Relaxed structures: MgSi2O5

Films of MgSi2O5 with (001) faces were cut to different thicknesses. Each has the bulk's composition, and bare surfaces. Indices refer to the conventional cell of the ordered crystal (Cmcm). The in-plane lattice was held at the bulk's, and all atoms relaxed.

MgSi2O5 (Cmcm), relaxed in PBEsol:
{"group": "Cmcm", "cell": {"a": 3.224, "b": 9.836, "c": 9.587}, "sites": [["Mg", "4c", 0, 0.1996, 0.25], ["O", "4c", 0, 0.1774, 0.75], ["O", "8f", 0, 0.0568, 0.1057], ["O", "8f", 0, 0.3287, 0.0603], ["Si", "8f", 0, 0.1104, 0.5732]]}

MgSi2O5 (Cmcm), relaxed in r2SCAN+D3(BJ)-ATM:
{"group": "Cmcm", "cell": {"a": 3.186, "b": 9.865, "c": 9.588}, "sites": [["Mg", "4c", 0, 0.2001, 0.25], ["O", "4c", 0, 0.1756, 0.75], ["O", "8f", 0, 0.0578, 0.1054], ["O", "8f", 0, 0.3315, 0.0617], ["Si", "8f", 0, 0.108, 0.5752]]}

The (001) surface of MgSi2O5 (Cmcm), 4.8 Å film, relaxed in HSE06:
8
Lattice="5.1946 0.024 0 -0.9931 3.0307 0 0 0 16.6365" pbc="T T F"
O 3.228 1.058 6.349
Si 3.229 2.736 6.794
O 0.495 0.162 6.893
Mg 1.661 0.544 8.318
O 2.418 2.47 8.318
O 0.495 0.162 9.744
Si 3.229 2.736 9.842
O 3.228 1.058 10.287

The (001) surface of MgSi2O5 (Cmcm), 4.8 Å film, relaxed in PBEsol:
8
Lattice="5.1756 -0.0003 0 -1.0038 3.0635 0 0 0 16.6365" pbc="T T F"
O 3.2 1.048 6.358
Si 3.202 2.745 6.791
O 0.508 0.166 6.873
Mg 1.664 0.545 8.318
O 2.385 2.478 8.318
O 0.508 0.166 9.764
Si 3.202 2.745 9.846
O 3.2 1.048 10.278

The (001) surface of MgSi2O5 (Cmcm), 4.8 Å film, relaxed in r2SCAN:
8
Lattice="5.1989 0.026 0 -0.9927 3.0297 0 0 0 16.6365" pbc="T T F"
O 3.228 1.058 6.347
Si 3.233 2.737 6.792
O 0.497 0.163 6.892
Mg 1.666 0.546 8.318
O 2.421 2.471 8.318
O 0.497 0.163 9.745
Si 3.233 2.737 9.844
O 3.228 1.058 10.29

The (001) surface of MgSi2O5 (Cmcm), 4.8 Å film, relaxed in r2SCAN+D3(BJ)-ATM:
8
Lattice="5.1834 0.0219 0 -0.9922 3.0279 0 0 0 16.6365" pbc="T T F"
O 3.215 1.053 6.347
Si 3.22 2.731 6.792
O 0.498 0.163 6.89
Mg 1.662 0.545 8.318
O 2.412 2.467 8.318
O 0.498 0.163 9.746
Si 3.22 2.731 9.845
O 3.215 1.053 10.289

The (001) surface of MgSi2O5 (Cmcm), 9.6 Å film, relaxed in HSE06:
16
Lattice="5.1946 0.024 0 -0.9931 3.0307 0 0 0 21.4302" pbc="T T F"
O 3.361 1.101 6.334
Si 3.357 2.778 6.801
O 0.623 0.204 6.9
Mg 1.854 0.607 8.232
O 2.55 2.514 8.293
O 0.546 0.179 9.711
Si 3.191 2.724 10.013
O 3.115 1.021 10.095
O 1.086 2.034 11.335
Si 1.01 0.331 11.417
O 3.656 2.876 11.719
O 1.651 0.541 13.138
Mg 2.348 2.447 13.198
O 3.579 2.851 14.53
Si 0.845 0.277 14.629
O 0.84 1.953 15.096

The (001) surface of MgSi2O5 (Cmcm), 9.6 Å film, relaxed in PBEsol:
16
Lattice="5.1756 -0.0003 0 -1.0038 3.0635 0 0 0 21.4302" pbc="T T F"
O 3.184 1.043 6.424
O 0.514 0.169 6.845
Si 3.209 2.748 6.857
Mg 1.753 0.575 8.187
O 2.421 2.489 8.365
O 0.476 0.156 9.674
Si 3.091 2.709 10.098
O 3.039 0.996 10.192
O 1.133 2.067 11.239
Si 1.081 0.354 11.332
O 3.696 2.907 11.756
O 1.751 0.574 13.065
Mg 2.418 2.489 13.243
Si 0.963 0.316 14.574
O 3.658 2.895 14.585
O 0.988 2.02 15.006

The (001) surface of MgSi2O5 (Cmcm), 9.6 Å film, relaxed in r2SCAN:
16
Lattice="5.1989 0.026 0 -0.9927 3.0297 0 0 0 21.4302" pbc="T T F"
O 3.357 1.1 6.326
Si 3.356 2.777 6.794
O 0.62 0.203 6.894
Mg 1.852 0.607 8.228
O 2.551 2.513 8.288
O 0.546 0.179 9.706
Si 3.195 2.724 10.01
O 3.117 1.021 10.096
O 1.089 2.034 11.334
Si 1.011 0.331 11.421
O 3.661 2.877 11.724
O 1.656 0.542 13.142
Mg 2.354 2.449 13.202
O 3.586 2.853 14.536
Si 0.85 0.279 14.636
O 0.849 1.956 15.104

The (001) surface of MgSi2O5 (Cmcm), 9.6 Å film, relaxed in r2SCAN+D3(BJ)-ATM:
16
Lattice="5.1834 0.0219 0 -0.9922 3.0279 0 0 0 21.4302" pbc="T T F"
O 3.33 1.091 6.34
Si 3.331 2.768 6.804
O 0.61 0.2 6.895
Mg 1.838 0.602 8.231
O 2.531 2.506 8.3
O 0.539 0.176 9.704
Si 3.175 2.717 10.018
O 3.101 1.016 10.107
O 1.09 2.034 11.324
Si 1.016 0.333 11.412
O 3.653 2.873 11.726
O 1.66 0.544 13.13
Mg 2.353 2.447 13.199
O 3.581 2.85 14.536
Si 0.86 0.282 14.626
O 0.861 1.959 15.09

The (001) surface of MgSi2O5 (Cmcm), 14.4 Å film, relaxed in HSE06:
24
Lattice="5.1946 0.024 0 -0.9931 3.0307 0 0 0 26.2239" pbc="T T F"
O 3.317 1.087 6.329
Si 3.311 2.763 6.797
O 0.577 0.189 6.901
Mg 1.805 0.592 8.236
O 2.503 2.498 8.289
O 0.501 0.164 9.714
Si 3.149 2.71 10.003
O 3.081 1.01 10.091
O 1.047 2.021 11.311
Si 0.966 0.317 11.429
O 3.61 2.861 11.722
O 1.594 0.522 13.112
Mg 2.266 2.42 13.112
O 3.61 2.861 14.502
Si 0.966 0.317 14.795
O 1.047 2.021 14.913
O 3.081 1.01 16.133
Si 3.149 2.71 16.221
O 0.501 0.164 16.51
O 2.503 2.498 17.935
Mg 1.805 0.592 17.988
O 0.577 0.189 19.323
Si 3.311 2.763 19.427
O 3.317 1.087 19.895

The (001) surface of MgSi2O5 (Cmcm), 14.4 Å film, relaxed in PBEsol:
24
Lattice="5.1756 -0.0003 0 -1.0038 3.0635 0 0 0 26.2239" pbc="T T F"
O 3.237 1.061 6.384
Si 3.248 2.761 6.826
O 0.555 0.182 6.864
Mg 1.78 0.583 8.219
O 2.45 2.499 8.331
O 0.495 0.162 9.702
Si 3.104 2.713 10.049
O 3.047 0.999 10.143
O 1.093 2.054 11.286
Si 1.019 0.334 11.405
O 3.629 2.885 11.742
O 1.642 0.538 13.112
Mg 2.284 2.445 13.112
O 3.629 2.885 14.482
Si 1.019 0.334 14.819
O 1.093 2.054 14.938
O 3.047 0.999 16.081
Si 3.104 2.713 16.175
O 0.495 0.162 16.522
O 2.45 2.499 17.893
Mg 1.78 0.583 18.005
O 0.555 0.182 19.36
Si 3.248 2.761 19.398
O 3.237 1.061 19.839

The (001) surface of MgSi2O5 (Cmcm), 14.4 Å film, relaxed in r2SCAN:
24
Lattice="5.1989 0.026 0 -0.9927 3.0297 0 0 0 26.2239" pbc="T T F"
O 3.314 1.086 6.316
Si 3.311 2.763 6.784
O 0.576 0.189 6.889
Mg 1.805 0.592 8.227
O 2.505 2.498 8.279
O 0.503 0.165 9.704
Si 3.154 2.711 9.994
O 3.085 1.011 10.086
O 1.052 2.022 11.304
Si 0.969 0.317 11.428
O 3.616 2.862 11.722
O 1.598 0.523 13.112
Mg 2.273 2.422 13.112
O 3.616 2.862 14.502
Si 0.969 0.317 14.796
O 1.052 2.022 14.92
O 3.085 1.011 16.138
Si 3.154 2.711 16.23
O 0.503 0.165 16.52
O 2.505 2.498 17.945
Mg 1.805 0.592 17.997
O 0.576 0.189 19.335
Si 3.311 2.763 19.44
O 3.314 1.086 19.908

The (001) surface of MgSi2O5 (Cmcm), 14.4 Å film, relaxed in r2SCAN+D3(BJ)-ATM:
24
Lattice="5.1834 0.0219 0 -0.9922 3.0279 0 0 0 26.2239" pbc="T T F"
O 3.295 1.08 6.333
Si 3.294 2.756 6.799
O 0.572 0.188 6.897
Mg 1.797 0.589 8.238
O 2.492 2.493 8.295
O 0.501 0.164 9.709
Si 3.14 2.705 10.006
O 3.073 1.007 10.1
O 1.054 2.022 11.305
Si 0.974 0.319 11.429
O 3.609 2.859 11.729
O 1.601 0.525 13.112
Mg 2.269 2.42 13.112
O 3.609 2.859 14.495
Si 0.974 0.319 14.795
O 1.054 2.022 14.919
O 3.073 1.007 16.123
Si 3.14 2.705 16.217
O 0.501 0.164 16.515
O 2.492 2.493 17.929
Mg 1.797 0.589 17.986
O 0.572 0.188 19.326
Si 3.294 2.756 19.425
O 3.295 1.08 19.89

The (001) surface of MgSi2O5 (Cmcm), 19.2 Å film, relaxed in HSE06:
32
Lattice="5.1946 0.024 0 -0.9931 3.0307 0 0 0 31.0176" pbc="T T F"
O 3.354 1.099 6.331
Si 3.349 2.775 6.797
O 0.614 0.201 6.899
Mg 1.844 0.604 8.233
O 2.542 2.511 8.289
O 0.541 0.177 9.712
Si 3.19 2.723 10.004
O 3.123 1.023 10.092
O 1.09 2.035 11.307
Si 1.011 0.331 11.425
O 3.655 2.876 11.722
O 1.641 0.538 13.108
Mg 2.313 2.436 13.114
O 3.655 2.876 14.504
Si 1.008 0.33 14.785
O 1.08 2.032 14.909
O 3.121 1.023 16.108
Si 3.194 2.725 16.233
O 0.547 0.179 16.514
Mg 1.889 0.619 17.903
O 2.561 2.517 17.909
O 0.547 0.179 19.296
Si 3.191 2.724 19.592
O 3.111 1.019 19.711
O 1.079 2.032 20.926
Si 1.012 0.331 21.014
O 3.66 2.877 21.306
O 1.659 0.544 22.728
Mg 2.357 2.45 22.784
O 3.587 2.853 24.119
Si 0.853 0.28 24.22
O 0.848 1.956 24.687

The (001) surface of MgSi2O5 (Cmcm), 19.2 Å film, relaxed in PBEsol:
32
Lattice="5.1756 -0.0003 0 -1.0038 3.0635 0 0 0 31.0176" pbc="T T F"
O 3.248 1.064 6.387
Si 3.259 2.764 6.828
O 0.565 0.185 6.863
Mg 1.791 0.587 8.217
O 2.46 2.502 8.333
O 0.504 0.165 9.7
O 3.059 1.002 10.145
Si 3.114 2.716 10.052
O 1.108 2.059 11.279
Si 1.035 0.339 11.399
O 3.644 2.89 11.744
O 1.655 0.542 13.103
Mg 2.301 2.45 13.12
O 3.636 2.888 14.499
Si 1.027 0.337 14.798
O 1.096 2.055 14.922
O 3.076 1.008 16.095
Si 3.145 2.727 16.219
O 0.536 0.176 16.519
Mg 1.871 0.613 17.898
O 2.517 2.521 17.915
O 0.528 0.173 19.273
Si 3.137 2.724 19.619
O 3.063 1.004 19.739
O 1.113 2.061 20.872
Si 1.058 0.347 20.965
O 3.668 2.898 21.318
O 1.711 0.561 22.685
Mg 2.381 2.476 22.8
Si 0.913 0.299 24.189
O 3.607 2.878 24.154
O 0.924 1.999 24.631

The (001) surface of MgSi2O5 (Cmcm), 19.2 Å film, relaxed in r2SCAN:
32
Lattice="5.1989 0.026 0 -0.9927 3.0297 0 0 0 31.0176" pbc="T T F"
O 3.341 1.095 6.313
Si 3.34 2.772 6.78
O 0.604 0.198 6.881
Mg 1.836 0.602 8.217
O 2.535 2.508 8.275
O 0.536 0.176 9.695
Si 3.188 2.722 9.99
O 3.12 1.022 10.083
O 1.089 2.034 11.294
Si 1.008 0.33 11.417
O 3.656 2.875 11.716
O 1.64 0.537 13.101
Mg 2.316 2.436 13.109
O 3.658 2.876 14.499
Si 1.008 0.33 14.78
O 1.083 2.032 14.909
O 3.123 1.023 16.109
Si 3.198 2.725 16.238
O 0.548 0.179 16.519
Mg 1.89 0.619 17.908
O 2.566 2.518 17.916
O 0.55 0.18 19.301
Si 3.198 2.726 19.601
O 3.117 1.021 19.724
O 1.087 2.034 20.934
Si 1.018 0.334 21.028
O 3.67 2.88 21.323
O 1.671 0.548 22.743
Mg 2.37 2.454 22.8
O 3.602 2.858 24.137
Si 0.866 0.284 24.238
O 0.865 1.961 24.705

The (001) surface of MgSi2O5 (Cmcm), 19.2 Å film, relaxed in r2SCAN+D3(BJ)-ATM:
32
Lattice="5.1834 0.0219 0 -0.9922 3.0279 0 0 0 31.0176" pbc="T T F"
O 3.334 1.092 6.334
Si 3.333 2.769 6.8
O 0.612 0.2 6.897
Mg 1.837 0.602 8.236
O 2.531 2.506 8.295
O 0.541 0.177 9.708
Si 3.18 2.718 10.007
O 3.113 1.02 10.101
O 1.096 2.036 11.303
Si 1.016 0.333 11.426
O 3.651 2.873 11.729
O 1.644 0.539 13.109
Mg 2.313 2.434 13.115
O 3.648 2.872 14.499
Si 1.011 0.331 14.785
O 1.083 2.031 14.915
O 3.109 1.019 16.102
Si 3.181 2.719 16.232
O 0.543 0.178 16.519
Mg 1.878 0.615 17.903
O 2.547 2.511 17.908
O 0.54 0.177 19.289
Si 3.175 2.717 19.591
O 3.096 1.014 19.714
O 1.078 2.03 20.916
Si 1.011 0.331 21.01
O 3.65 2.873 21.309
O 1.66 0.544 22.722
Mg 2.354 2.448 22.781
O 3.579 2.849 24.121
Si 0.858 0.281 24.218
O 0.858 1.958 24.683
